Orthorhombic CrRu2ZnCd from first principles

This crystal was modelled from CrRu2Zn2 (I4/mmm) by making a 2 + 2 superlattice of Zn and Ga (100) planes (on the ordered crystal's own axes), then replacing Ga by Cd.

Method
The geometry is from PBEsol (our DFT code, 420 eV cutoff) under symmetry constraints. Values from the machine-learned potential PET-OMat-S follow a separate relaxation.

Computing times, on virtual CPUs of a shared AMD EPYC server
Method | k-points | One run
PBEsol (our DFT code) | 11×6×2 | 1.8 min on 2 CPUs
r2SCAN (GPAW) | 11×6×2 | not given
PET-OMat-S | n/a | under 1 s on 1 CPU
One run is the wall time to compute the 20-atom cell from scratch, at fixed geometry with those k-points, plus any analysis of its bands, orbitals and charges, which differs between methods.

The cell's proportions changed by 26% as it relaxed. PBEsol: This metal's phonons change too much with the k-mesh or smearing to give. The properties listed below are for a state with no moment on Cr. The density of states is a broadened average over interpolated bands, and can be 20% or more from the value at the Fermi level itself.

Properties
Property | Method and value
Formation energy (eV/atom) | PBEsol gives 0.102, PET-OMat-S gives 0.100
Volume per atom (Å³) | PBEsol gives 14.36, PET-OMat-S gives 15.23
Bulk modulus (GPa) | PET-OMat-S gives 107
Density of states within 0.4 eV of E_F (states/eV per atom) | PBEsol gives 0.81

It has no band gap in PBEsol, and the states at the Fermi level are mainly Ru d and Cr d. The hybrid HSE06 in our DFT code has no result, as its electronic state failed the program's own checks. The hybrid HSE03 in our DFT code has no result, as its electronic state failed the program's own checks.

Stability
At 0 K, PBEsol finds it unstable, with imaginary vibration at the zone centre (down to 28i cm⁻¹). In PBEsol it is unstable against its elements.

Structure
The crystal is orthorhombic (Pmmn). Its primitive cell in POSCAR format:
CrRu2ZnCd
1.0
0 2.8475 0
0 0 5.6601
17.8244 0 0
Cr Cd Zn Ru
4 4 4 8
Direct
0 0.9926 0
0 0.4862 0
0.5 0.2574 0.5
0.5 0.7638 0.5
0 0.9719 0.8038
0.5 0.2781 0.3038
0 0.9719 0.1962
0.5 0.2781 0.6962
0 0.4865 0.8198
0.5 0.7635 0.3198
0 0.4865 0.1802
0.5 0.7635 0.6802
0 0.0199 0.5847
0 0.519 0.5826
0.5 0.2301 0.0847
0.5 0.731 0.0826
0 0.0199 0.4153
0 0.519 0.4174
0.5 0.2301 0.9153
0.5 0.731 0.9174